Relaxed structures: InSb

In InSb, one Sb atom in 18 was replaced by Ge or Te. All runs used one cell of 36 atoms, in which the atoms and the lattice relaxed.

Ge substituting for Sb in InSb (P3m1), 1 in 18, relaxed in r2SCAN (our DFT code):
{"group": "R3m", "cell": {"a": 13.805, "c": 22.736}, "sites": [["Ge", "3a", 0, 0, 0.569], ["In", "3a", 0, 0, 0.1106], ["In", "3a", 0, 0, 0.453], ["In", "3a", 0, 0, 0.778], ["In", "9b", 0.1038, 0.2075, 0.6085], ["In", "9b", 0.1105, 0.5552, 0.6112], ["In", "9b", 0.1106, 0.5553, 0.9442], ["In", "18c", 0.0015, 0.3339, 0.4445], ["Sb", "3a", 0, 0, 0.2354], ["Sb", "3a", 0, 0, 0.9027], ["Sb", "9b", 0.1095, 0.2191, 0.4026], ["Sb", "9b", 0.1103, 0.5552, 0.736], ["Sb", "9b", 0.1109, 0.2217, 0.7342], ["Sb", "18c", 0.0013, 0.3319, 0.5694]]}

Ge substituting for Sb in InSb (P3m1), 1 in 18, relaxed in PBEsol (our DFT code):
{"group": "R3m", "cell": {"a": 13.728, "c": 22.63}, "sites": [["Ge", "3a", 0, 0, 0.5689], ["In", "3a", 0, 0, 0.1106], ["In", "3a", 0, 0, 0.4528], ["In", "3a", 0, 0, 0.778], ["In", "9b", 0.104, 0.2079, 0.6087], ["In", "9b", 0.1105, 0.5553, 0.9441], ["In", "9b", 0.1106, 0.5553, 0.6113], ["In", "18c", 0.0015, 0.3338, 0.4446], ["Sb", "3a", 0, 0, 0.2353], ["Sb", "3a", 0, 0, 0.9027], ["Sb", "9b", 0.1095, 0.219, 0.4025], ["Sb", "9b", 0.1103, 0.5551, 0.736], ["Sb", "9b", 0.1109, 0.2218, 0.7341], ["Sb", "18c", 0.0014, 0.3319, 0.5694]]}

Ge substituting for Sb in InSb (P3m1), 1 in 18, relaxed in HSE06 (our DFT code):
{"group": "R3m", "cell": {"a": 13.791, "c": 22.742}, "sites": [["Ge", "3a", 0, 0, 0.9022], ["In", "3a", 0, 0, 0.1114], ["In", "3a", 0, 0, 0.4441], ["In", "3a", 0, 0, 0.786], ["In", "9b", 0.1039, 0.2079, 0.942], ["In", "9b", 0.1104, 0.5552, 0.9446], ["In", "9b", 0.1105, 0.5553, 0.2775], ["In", "18c", 0.0016, 0.3341, 0.7779], ["Sb", "3a", 0, 0, 0.2361], ["Sb", "3a", 0, 0, 0.5687], ["Sb", "9b", 0.1096, 0.2192, 0.7358], ["Sb", "9b", 0.1103, 0.5551, 0.0692], ["Sb", "9b", 0.1109, 0.2217, 0.0675], ["Sb", "18c", 0.0013, 0.336, 0.5694]]}

Te substituting for Sb in InSb (P3m1), 1 in 18, relaxed in r2SCAN (our DFT code):
{"group": "R3m", "cell": {"a": 13.998, "c": 22.692}, "sites": [["In", "3a", 0, 0, 0.1109], ["In", "3a", 0, 0, 0.439], ["In", "3a", 0, 0, 0.7763], ["In", "9b", 0.102, 0.551, 0.2777], ["In", "9b", 0.1105, 0.221, 0.279], ["In", "9b", 0.1108, 0.2215, 0.9435], ["In", "18c", 0.0017, 0.335, 0.7767], ["Sb", "3a", 0, 0, 0.2369], ["Sb", "3a", 0, 0, 0.9019], ["Sb", "9b", 0.109, 0.5545, 0.0715], ["Sb", "9b", 0.1105, 0.2211, 0.0692], ["Sb", "9b", 0.111, 0.2219, 0.7364], ["Sb", "18c", 0.0024, 0.3356, 0.9026], ["Te", "3a", 0, 0, 0.5698]]}

Te substituting for Sb in InSb (P3m1), 1 in 18, relaxed in PBEsol (our DFT code):
{"group": "R3m", "cell": {"a": 13.919, "c": 22.524}, "sites": [["In", "3a", 0, 0, 0.1108], ["In", "3a", 0, 0, 0.4393], ["In", "3a", 0, 0, 0.7762], ["In", "9b", 0.1022, 0.5511, 0.2775], ["In", "9b", 0.1104, 0.2208, 0.2792], ["In", "9b", 0.1107, 0.2214, 0.9433], ["In", "18c", 0.002, 0.3351, 0.7766], ["Sb", "3a", 0, 0, 0.237], ["Sb", "3a", 0, 0, 0.9018], ["Sb", "9b", 0.1089, 0.5545, 0.0718], ["Sb", "9b", 0.1105, 0.2209, 0.0691], ["Sb", "9b", 0.111, 0.2219, 0.7364], ["Sb", "18c", 0.0026, 0.3358, 0.9026], ["Te", "3a", 0, 0, 0.57]]}

Te substituting for Sb in InSb (P3m1), 1 in 18, relaxed in SCAN+rVV10 (VASP):
{"group": "R3m", "cell": {"a": 13.872, "c": 22.513}, "sites": [["In", "3a", 0, 0, 0.1118], ["In", "3a", 0, 0, 0.4396], ["In", "3a", 0, 0, 0.7768], ["In", "9b", 0.1006, 0.5503, 0.277], ["In", "9b", 0.1108, 0.2216, 0.2794], ["In", "9b", 0.1109, 0.2218, 0.9442], ["In", "18c", 0.0032, 0.3351, 0.7764], ["Sb", "3a", 0, 0, 0.2376], ["Sb", "3a", 0, 0, 0.9023], ["Sb", "9b", 0.1083, 0.5542, 0.0719], ["Sb", "9b", 0.1102, 0.2204, 0.0695], ["Sb", "9b", 0.1106, 0.2212, 0.7356], ["Sb", "18c", 0.0033, 0.3358, 0.9022], ["Te", "3a", 0, 0, 0.5702]]}

Te substituting for Sb in InSb (P3m1), 1 in 18, relaxed in HSE06 (our DFT code):
{"group": "R3m", "cell": {"a": 13.962, "c": 22.696}, "sites": [["In", "3a", 0, 0, 0.1105], ["In", "3a", 0, 0, 0.4441], ["In", "3a", 0, 0, 0.7729], ["In", "9b", 0.1023, 0.5511, 0.6114], ["In", "9b", 0.1105, 0.2211, 0.6118], ["In", "9b", 0.1108, 0.2217, 0.277], ["In", "18c", 0.0014, 0.3347, 0.1103], ["Sb", "3a", 0, 0, 0.2357], ["Sb", "3a", 0, 0, 0.5698], ["Sb", "9b", 0.1092, 0.5546, 0.404], ["Sb", "9b", 0.1107, 0.2213, 0.4024], ["Sb", "9b", 0.111, 0.222, 0.0698], ["Sb", "18c", 0.0021, 0.3352, 0.2358], ["Te", "3a", 0, 0, 0.9032]]}
